Relaxed structures: GeAl

In GeAl, every Ge atom was replaced by Si, Zn, In or Tl. Each began in the structure of GeAl, and the atoms and the lattice relaxed within its symmetry.

SiAl (Cmmm), unstable to distortion according to a learned potential, relaxed in PBEsol (VASP):
{"group": "Cmmm", "cell": {"a": 2.693, "b": 4.845, "c": 4.717}, "sites": [["Al", "2c", 0, 0.5, 0.5], ["Si", "2a", 0, 0, 0]]}

TlAl (Cmmm), unstable to distortion according to a learned potential, relaxed in PBEsol (VASP):
{"group": "Cmmm", "cell": {"a": 3.362, "b": 5.411, "c": 5.097}, "sites": [["Al", "2c", 0, 0.5, 0.5], ["Tl", "2a", 0, 0, 0]]}

SiAl (Cmmm), held on the lattice of GeAl, relaxed in PBEsol (VASP):
{"group": "Cmmm", "cell": {"a": 2.849, "b": 5.024, "c": 4.866}, "sites": [["Al", "2c", 0, 0.5, 0.5], ["Si", "2a", 0, 0, 0]]}
